Relaxed structures: Cs2Tl2BrCl5

A uniaxial stress strained Cs2Tl2BrCl5 along [100]. Positive strain is tensile. Indices refer to the conventional cell of the ordered crystal (I4mm). On the tetragonal axes of the simpler crystal in which Cl and Br aren't told apart, [100] is of the type <110>. The atoms and the rest of the lattice relaxed, so that the only stress is the imposed one.

Cs2Tl2BrCl5 (I4mm), -1.2% uniaxial strain along [100], relaxed in PBEsol (VASP):
{"group": "Imm2", "cell": {"a": 7.721, "b": 7.881, "c": 11.325}, "sites": [["Br", "2a", 0, 0, 0.764], ["Cl", "2a", 0, 0, 0.2367], ["Cl", "8e", 0.238, 0.2342, 0.01], ["Cs", "2b", 0, 0.5, 0.2328], ["Cs", "2b", 0, 0.5, 0.7295], ["Tl", "2a", 0, 0, 0.005], ["Tl", "2a", 0, 0, 0.4918]]}

Cs2Tl2BrCl5 (I4mm), -2.4% uniaxial strain along [100], relaxed in PBEsol (VASP):
{"group": "Imm2", "cell": {"a": 7.627, "b": 7.949, "c": 11.335}, "sites": [["Br", "2a", 0, 0, 0.2363], ["Cl", "2a", 0, 0, 0.7634], ["Cl", "8e", 0.24, 0.2325, 0.9902], ["Cs", "2b", 0, 0.5, 0.2711], ["Cs", "2b", 0, 0.5, 0.7648], ["Tl", "2a", 0, 0, 0.5084], ["Tl", "2a", 0, 0, 0.9951]]}

Cs2Tl2BrCl5 (I4mm), -3.6% uniaxial strain along [100], relaxed in PBEsol (VASP):
{"group": "Imm2", "cell": {"a": 7.534, "b": 8.041, "c": 11.33}, "sites": [["Br", "2a", 0, 0, 0.2388], ["Cl", "2a", 0, 0, 0.7655], ["Cl", "8e", 0.2443, 0.2282, 0.9951], ["Cs", "2b", 0, 0.5, 0.2705], ["Cs", "2b", 0, 0.5, 0.7392], ["Tl", "2a", 0, 0, 0.5087], ["Tl", "2a", 0, 0, 0.9967]]}

Cs2Tl2BrCl5 (I4mm), -3.6% uniaxial strain along [100], other dimensions held, relaxed in PBEsol (VASP):
{"group": "Imm2", "cell": {"a": 7.534, "b": 7.815, "c": 11.315}, "sites": [["Br", "2a", 0, 0, 0.7611], ["Cl", "2a", 0, 0, 0.2364], ["Cl", "8e", 0.2415, 0.2343, 0.0079], ["Cs", "2b", 0, 0.5, 0.2423], ["Cs", "2b", 0, 0.5, 0.7352], ["Tl", "2a", 0, 0, 0.0034], ["Tl", "2a", 0, 0, 0.4902]]}
